Relaxed structures: Sr2MgGa3Sn4

One point defect at a time was put into Sr2MgGa3Sn4: Ga vacancy (5-fold site); Sn vacancy (site 2 of 3); Sn vacancy (site 3 of 3). The perfect cell has 30 atoms. Its lattice was held, and the atoms relaxed.

Sr2MgGa3Sn4 (C222), relaxed in r2SCAN:
{"group": "C222", "cell": {"a": 6.888, "b": 7.211, "c": 10.801}, "sites": [["Ga", "2b", 0, 0.5, 0], ["Ga", "4k", 0.25, 0.25, 0.3805], ["Mg", "2a", 0, 0, 0], ["Sn", "2c", 0, 0.5, 0.5], ["Sn", "2d", 0, 0, 0.5], ["Sn", "4k", 0.25, 0.25, 0.1329], ["Sr", "4k", 0.25, 0.25, 0.7447]]}

Sr2MgGa3Sn4 (C222), relaxed in PBEsol:
{"group": "C222", "cell": {"a": 6.87, "b": 7.13, "c": 10.72}, "sites": [["Ga", "2b", 0, 0.5, 0], ["Ga", "4k", 0.25, 0.25, 0.3797], ["Mg", "2a", 0, 0, 0], ["Sn", "2c", 0, 0.5, 0.5], ["Sn", "2d", 0, 0, 0.5], ["Sn", "4k", 0.25, 0.25, 0.1324], ["Sr", "4k", 0.25, 0.25, 0.7458]]}

A neutral Ga vacancy (5-fold site) in Sr2MgGa3Sn4 (C222), 30-atom cell, relaxed in r2SCAN:
29
Lattice="5.0989 5.0989 0 0 0 10.8007 4.7561 -9.855 0" pbc="T T T"
Mg 4.87 -4.87 0.042
Sn 7.374 -4.74 1.442
Sn 2.492 0.057 1.367
Sn 7.466 0.098 1.442
Sr 5.042 2.607 2.682
Sr 4.918 -7.421 2.779
Sr 4.823 -2.32 2.779
Ga 2.492 0.057 4.031
Ga 7.477 -4.781 4.112
Ga 7.362 0.139 4.112
Sn 4.87 -4.87 5.322
Sn 2.181 -2.471 5.497
Sn 7.42 -2.321 5.479
Sn 0.1 -0.075 5.509
Sn 4.884 0.189 5.509
Sn 2.803 2.585 5.497
Ga 4.949 -7.32 6.699
Ga 4.792 -2.42 6.699
Sr 2.396 -4.962 8.069
Sr 7.344 -4.778 8.069
Sr 2.492 0.057 8.132
Sn 5.042 2.607 9.053
Sn 4.94 -7.363 9.395
Sn 4.8 -2.378 9.395
Ga 7.42 -2.321 10.709
Mg 4.995 0.202 10.74
Mg 5.088 5.011 10.74
Ga 2.226 -2.485 10.788
Ga 2.759 2.599 10.788

A neutral Ga vacancy (5-fold site) in Sr2MgGa3Sn4 (C222), 30-atom cell, relaxed in PBEsol:
29
Lattice="5.0415 5.0415 0 0 0 10.7202 4.7661 -9.8077 0" pbc="T T T"
Mg 4.858 -4.858 0.057
Sn 2.475 0.046 1.339
Sn 7.36 -4.787 1.424
Sn 7.398 0.113 1.424
Sr 4.901 -7.429 2.728
Sr 4.815 -2.287 2.728
Sr 4.996 2.567 2.721
Ga 2.475 0.046 4.022
Ga 7.437 -4.843 4.092
Ga 7.321 0.169 4.092
Sn 4.858 -4.858 5.296
Sn 7.379 -2.337 5.391
Sn 2.18 -2.432 5.534
Sn 0.075 -0.106 5.519
Sn 4.875 0.197 5.519
Sn 2.77 2.524 5.534
Ga 4.908 -7.311 6.682
Ga 4.808 -2.405 6.682
Sr 2.455 -4.984 8.031
Sr 7.261 -4.732 8.031
Sr 2.475 0.046 8.102
Sn 4.996 2.567 8.7
Sn 4.935 -7.369 9.374
Sn 4.78 -2.347 9.374
Ga 2.162 -2.47 10.626
Mg 4.968 0.289 10.617
Ga 2.788 2.561 10.626
Mg 5.023 4.844 10.617
Ga 7.379 -2.337 10.673

A neutral Sn vacancy (site 2 of 3) in Sr2MgGa3Sn4 (C222), 30-atom cell, relaxed in r2SCAN:
29
Lattice="5.0989 5.0989 0 0 0 10.8007 4.7561 -9.855 0" pbc="T T T"
Mg 0.155 0.107 0.014
Ga 2.512 2.317 0.004
Mg 4.938 0.093 0.055
Sn 7.414 -4.884 1.335
Sn 2.44 -4.822 1.392
Sn 2.526 0.022 1.74
Sr 5.052 2.626 2.576
Sr 5.06 -2.402 2.74
Sr 4.887 -7.3 2.765
Ga 7.597 -4.745 4.032
Ga 2.588 -4.719 4.1
Sn 4.886 0.191 5.179
Sn 2.655 2.422 5.228
Sn 2.247 -2.151 5.306
Sn 7.608 -2.174 5.369
Ga 5.066 4.711 5.357
Sn 5.113 -4.801 5.458
Ga 4.971 -7.875 6.521
Ga 4.996 -2.223 6.603
Ga 4.954 2.476 6.832
Sr 2.396 -4.763 7.982
Sr 7.49 -4.852 8.074
Sr 2.556 0.007 8.07
Sn 4.889 -7.31 9.195
Sn 5.096 -2.33 9.301
Sn 5.055 2.635 9.473
Mg 4.912 -4.843 10.711
Ga 2.56 -2.253 10.769
Ga 7.574 -2.296 10.797

A neutral Sn vacancy (site 2 of 3) in Sr2MgGa3Sn4 (C222), 30-atom cell, relaxed in PBEsol:
29
Lattice="5.0415 5.0415 0 0 0 10.7202 4.7661 -9.8077 0" pbc="T T T"
Ga 2.56 -2.183 0.083
Mg 0.262 0.077 0.064
Mg 4.804 0.072 0.091
Ga 2.533 2.268 0.059
Sn 7.406 -4.914 1.299
Sn 2.402 -4.806 1.352
Sn 2.531 0.056 2.026
Sr 5.035 2.606 2.559
Sr 4.782 -7.287 2.714
Sr 5.05 -2.473 2.7
Ga 7.513 -4.884 4.008
Ga 2.562 -4.743 4.062
Sn 2.398 -1.997 5.073
Sn 2.623 2.26 5.112
Sn 4.994 0.24 5.183
Ga 5.084 4.851 5.226
Sn 7.421 -2.327 5.326
Sn 5.026 -4.958 5.444
Ga 4.922 -7.694 6.483
Ga 4.851 -2.291 6.529
Ga 5.02 2.648 6.688
Sr 2.356 -4.774 7.945
Sr 2.548 0.052 7.95
Sr 7.508 -4.868 8.019
Sn 4.9 -7.314 9.167
Sn 5.002 -2.33 9.228
Sn 5.082 2.585 9.379
Mg 4.889 -4.84 10.624
Ga 7.488 -2.325 10.697

A neutral Sn vacancy (site 3 of 3) in Sr2MgGa3Sn4 (C222), 30-atom cell, relaxed in r2SCAN:
29
Lattice="5.0989 5.0989 0 0 0 10.8007 4.7561 -9.855 0" pbc="T T T"
Sn 7.386 -4.763 1.344
Sn 2.492 0.057 1.264
Sn 7.454 0.121 1.344
Sr 4.889 -7.467 2.641
Sr 4.852 -2.274 2.641
Sr 5.042 2.607 2.632
Ga 2.492 0.057 3.937
Ga 7.468 -4.808 4.02
Ga 7.372 0.166 4.02
Sn 4.87 -4.87 5.248
Sn 2.234 -2.448 5.423
Sn 7.42 -2.321 5.378
Sn 0.087 -0.092 5.446
Sn 4.897 0.206 5.446
Sn 2.75 2.563 5.423
Ga 4.904 -7.327 6.662
Ga 4.837 -2.414 6.662
Sr 7.357 -4.793 8.005
Sr 7.482 0.151 8.005
Sr 2.492 0.057 8.058
Ga 5.042 2.607 8.977
Sn 4.978 -7.383 9.364
Sn 4.763 -2.357 9.364
Ga 2.06 -2.481 10.564
Ga 7.42 -2.321 10.601
Mg 4.991 0.313 10.615
Ga 2.925 2.595 10.564
Mg 5.092 4.901 10.615
Mg 4.87 -4.87 10.775

A neutral Sn vacancy (site 3 of 3) in Sr2MgGa3Sn4 (C222), 30-atom cell, relaxed in PBEsol:
29
Lattice="5.0415 5.0415 0 0 0 10.7202 4.7661 -9.8077 0" pbc="T T T"
Sn 2.475 0.046 1.241
Sn 7.368 -4.822 1.325
Sn 7.389 0.148 1.325
Sr 4.885 -7.465 2.617
Sr 4.831 -2.25 2.617
Sr 4.996 2.567 2.643
Ga 2.475 0.046 3.94
Ga 7.41 -4.869 3.998
Ga 7.347 0.194 3.998
Sn 4.858 -4.858 5.246
Sn 7.379 -2.337 5.281
Sn 2.244 -2.41 5.449
Sn 2.706 2.502 5.449
Sn 4.913 0.264 5.474
Sn 5.078 4.869 5.474
Ga 4.858 -7.347 6.629
Ga 4.858 -2.369 6.629
Sr 2.451 -4.966 7.966
Sr 7.265 -4.75 7.966
Sr 2.475 0.046 8.012
Ga 4.996 2.567 8.624
Sn 4.96 -7.387 9.329
Sn 4.756 -2.328 9.329
Ga 2.039 -2.462 10.415
Ga 2.911 2.553 10.415
Mg 4.963 0.368 10.493
Mg 5.028 4.765 10.493
Ga 7.379 -2.337 10.579
Mg 4.858 -4.858 10.705
